Computed properties of TaMo3CN3 (P3m1)

The starting structure is that of MoN (P6_3/mmc), with 1/4 of the N replaced by C and 1/4 of the Mo replaced by Ta in one ordered arrangement.

Structure relaxed by PBE in the program VASP. Relaxed separately: the machine-learned potential PET-OMat-S and r2SCAN (our DFT code).

Computing times, on virtual CPUs of a shared Intel Xeon (Granite Rapids) server
Method | k-points | One run
PBE (VASP) | 15×15×3 | not given
r2SCAN (our DFT code) | 15×15×3 | 34 s on 1 CPU
PET-OMat-S | n/a | under 1 s on 1 CPU
One run is the wall time to compute the 8-atom cell from scratch, at fixed geometry with those k-points, plus any analysis of its bands, orbitals and charges, which differs between methods.

The density of states is a broadened average over interpolated bands, and can be 20% or more from the value at the Fermi level itself. The formation energy's elemental references include diamond-cubic C.

Trigonal, P3m1 (No. 156), with a = 2.893 Å, c = 11.491 Å
C 1a (0, 0, 0.8663)
N 1c (2/3, 1/3, 0.3722), 1a (0, 0, 0.6258), 1c (2/3, 1/3, 0.1339)
Mo 1b (1/3, 2/3, 0.2539), 1b (1/3, 2/3, 0.7481), 1b (1/3, 2/3, 0.5007)
Ta 1b (1/3, 2/3, 0.9992)

At 0 K, PET-OMat-S finds no imaginary vibration in a supercell of 32 atoms.

Property | Method and value
Formation energy (eV/atom) | PBE gives −0.460, PET-OMat-S gives −0.505, r2SCAN gives −0.539
Volume per atom (Å³) | PBE gives 10.41, PET-OMat-S gives 10.41, r2SCAN gives 10.28
Bulk modulus (GPa) | PET-OMat-S gives 345
Density of states within 0.4 eV of E_F (states/eV per atom) | PBE gives 0.34, r2SCAN gives 0.32

It has no band gap in PBE, and the states at the Fermi level are mainly Mo d.